Relaxed structures: ScCu4Zn

In ScCu4Zn, every Sc atom was replaced by Er or Hf. Each began in the structure of ScCu4Zn, and the atoms and the lattice relaxed within its symmetry.

ScCu4Zn (F-43m), relaxed in PBEsol (our DFT code):
{"group": "F-43m", "cell": {"a": 6.835}, "sites": [["Cu", "16e", 0.1245, 0.1245, 0.6245], ["Sc", "4a", 0, 0, 0], ["Zn", "4c", 0.25, 0.25, 0.25]]}

ScCu4Zn (F-43m), relaxed in LDA+U (VASP):
{"group": "F-43m", "cell": {"a": 6.76}, "sites": [["Cu", "16e", 0.1245, 0.1245, 0.6245], ["Sc", "4a", 0, 0, 0], ["Zn", "4c", 0.25, 0.25, 0.25]]}

ScCu4Zn (F-43m), relaxed in OFR2 (VASP):
{"group": "F-43m", "cell": {"a": 6.839}, "sites": [["Cu", "16e", 0.1245, 0.1245, 0.6245], ["Sc", "4a", 0, 0, 0], ["Zn", "4c", 0.25, 0.25, 0.25]]}

ScCu4Zn (F-43m), relaxed in HISS (our DFT code):
{"group": "F-43m", "cell": {"a": 6.942}, "sites": [["Cu", "16e", 0.1244, 0.1244, 0.6244], ["Sc", "4a", 0, 0, 0], ["Zn", "4c", 0.25, 0.25, 0.25]]}

ErCu4Zn (F-43m), spin-polarized, relaxed in r2SCAN (VASP):
{"group": "F-43m", "cell": {"a": 7.012}, "sites": [["Cu", "16e", 0.1239, 0.1239, 0.6239], ["Er", "4a", 0, 0, 0], ["Zn", "4c", 0.25, 0.25, 0.25]]}

ErCu4Zn (F-43m), spin-polarized, relaxed in OFR2 (VASP):
{"group": "F-43m", "cell": {"a": 6.978}, "sites": [["Cu", "16e", 0.1239, 0.1239, 0.6239], ["Er", "4a", 0, 0, 0], ["Zn", "4c", 0.25, 0.25, 0.25]]}

ErCu4Zn (F-43m), spin-polarized, relaxed in HISS (our DFT code):
{"group": "F-43m", "cell": {"a": 7.084}, "sites": [["Cu", "16e", 0.1238, 0.1238, 0.6238], ["Er", "4a", 0, 0, 0], ["Zn", "4c", 0.25, 0.25, 0.25]]}

ErCu4Zn (F-43m), spin-polarized, relaxed in HSE06 (our DFT code):
{"group": "F-43m", "cell": {"a": 7.097}, "sites": [["Cu", "16e", 0.1239, 0.1239, 0.6239], ["Er", "4a", 0, 0, 0], ["Zn", "4c", 0.25, 0.25, 0.25]]}

HfCu4Zn (F-43m), relaxed in LDA+U (VASP):
{"group": "F-43m", "cell": {"a": 6.744}, "sites": [["Cu", "16e", 0.1246, 0.1246, 0.6246], ["Hf", "4a", 0, 0, 0], ["Zn", "4c", 0.25, 0.25, 0.25]]}

HfCu4Zn (F-43m), relaxed in HISS (our DFT code):
{"group": "F-43m", "cell": {"a": 6.899}, "sites": [["Cu", "16e", 0.1246, 0.1246, 0.6246], ["Hf", "4a", 0, 0, 0], ["Zn", "4c", 0.25, 0.25, 0.25]]}

ErCu4Zn (F-43m), held on the lattice of ScCu4Zn, spin-polarized, relaxed in PBEsol (our DFT code):
{"group": "F-43m", "cell": {"a": 6.835}, "sites": [["Cu", "16e", 0.124, 0.124, 0.624], ["Er", "4a", 0, 0, 0], ["Zn", "4c", 0.25, 0.25, 0.25]]}

ErCu4Zn (F-43m), held on the lattice of ScCu4Zn, spin-polarized, relaxed in LDA+U (VASP):
{"group": "F-43m", "cell": {"a": 6.76}, "sites": [["Cu", "16e", 0.124, 0.124, 0.624], ["Er", "4a", 0, 0, 0], ["Zn", "4c", 0.25, 0.25, 0.25]]}

ErCu4Zn (F-43m), held on the lattice of ScCu4Zn, spin-polarized, relaxed in r2SCAN (VASP):
{"group": "F-43m", "cell": {"a": 6.878}, "sites": [["Cu", "16e", 0.1239, 0.1239, 0.6239], ["Er", "4a", 0, 0, 0], ["Zn", "4c", 0.25, 0.25, 0.25]]}

ErCu4Zn (F-43m), held on the lattice of ScCu4Zn, spin-polarized, relaxed in OFR2 (VASP):
{"group": "F-43m", "cell": {"a": 6.838}, "sites": [["Cu", "16e", 0.124, 0.124, 0.624], ["Er", "4a", 0, 0, 0], ["Zn", "4c", 0.25, 0.25, 0.25]]}

ErCu4Zn (F-43m), held on the lattice of ScCu4Zn, spin-polarized, relaxed in HISS (our DFT code):
{"group": "F-43m", "cell": {"a": 6.941}, "sites": [["Cu", "16e", 0.1238, 0.1238, 0.6238], ["Er", "4a", 0, 0, 0], ["Zn", "4c", 0.25, 0.25, 0.25]]}

ErCu4Zn (F-43m), held on the lattice of ScCu4Zn, spin-polarized, relaxed in HSE06 (our DFT code):
{"group": "F-43m", "cell": {"a": 6.955}, "sites": [["Cu", "16e", 0.1238, 0.1238, 0.6238], ["Er", "4a", 0, 0, 0], ["Zn", "4c", 0.25, 0.25, 0.25]]}
